Relaxed structures: HfV2O7

Biaxial strain was applied to HfV2O7 in the (111) plane. Positive strain is tensile. The atoms and the rest of the lattice relaxed, so that the only stress is the imposed one.

HfV2O7 (Pa-3), +0.8% biaxial strain in the (111) plane, relaxed in PBEsol (VASP):
{"group": "R-3", "cell": {"a": 12.641, "c": 15.231}, "sites": [["Hf", "3a", 0, 0, 0], ["Hf", "9e", 0, 0.5, 0], ["O", "3b", 0, 0, 0.5], ["O", "9d", 0, 0.5, 0.5], ["O", "18f", 0.0019, 0.354, 0.058], ["O", "18f", 0.0113, 0.1395, 0.0763], ["O", "18f", 0.0286, 0.4439, 0.8802], ["O", "18f", 0.0633, 0.9167, 0.3498], ["V", "6c", 0, 0, 0.3845], ["V", "18f", 0.0152, 0.7574, 0.8721]]}

HfV2O7 (Pa-3), +1.6% biaxial strain in the (111) plane, relaxed in PBEsol (VASP):
{"group": "R-3", "cell": {"a": 12.742, "c": 15.104}, "sites": [["Hf", "3a", 0, 0, 0], ["Hf", "9e", 0, 0.5, 0], ["O", "3b", 0, 0, 0.5], ["O", "9d", 0, 0.5, 0.5], ["O", "18f", 0.0003, 0.6469, 0.9425], ["O", "18f", 0.0089, 0.1388, 0.0758], ["O", "18f", 0.029, 0.4438, 0.8796], ["O", "18f", 0.0658, 0.9191, 0.3499], ["V", "6c", 0, 0, 0.3836], ["V", "18f", 0.0163, 0.7579, 0.8726]]}

HfV2O7 (Pa-3), +2.4% biaxial strain in the (111) plane, relaxed in PBEsol (VASP):
{"group": "R-3", "cell": {"a": 12.842, "c": 14.978}, "sites": [["Hf", "3a", 0, 0, 0], ["Hf", "9e", 0, 0.5, 0], ["O", "3b", 0, 0, 0.5], ["O", "9d", 0, 0.5, 0.5], ["O", "18f", 0.0021, 0.6476, 0.9429], ["O", "18f", 0.0066, 0.138, 0.0751], ["O", "18f", 0.0296, 0.4439, 0.879], ["O", "18f", 0.0676, 0.9208, 0.3499], ["V", "6c", 0, 0, 0.3827], ["V", "18f", 0.0175, 0.7584, 0.8732]]}

HfV2O7 (Pa-3), +2.4% biaxial strain in the (111) plane, other dimensions held, relaxed in PBEsol (VASP):
{"group": "R-3", "cell": {"a": 12.842, "c": 15.36}, "sites": [["Hf", "3a", 0, 0, 0], ["Hf", "9e", 0, 0.5, 0], ["O", "3b", 0, 0, 0.5], ["O", "9d", 0, 0.5, 0.5], ["O", "18f", 0.0012, 0.6454, 0.9388], ["O", "18f", 0.0052, 0.138, 0.0747], ["O", "18f", 0.0346, 0.4454, 0.8815], ["O", "18f", 0.0662, 0.9193, 0.353], ["V", "6c", 0, 0, 0.3853], ["V", "18f", 0.0171, 0.7584, 0.8719]]}
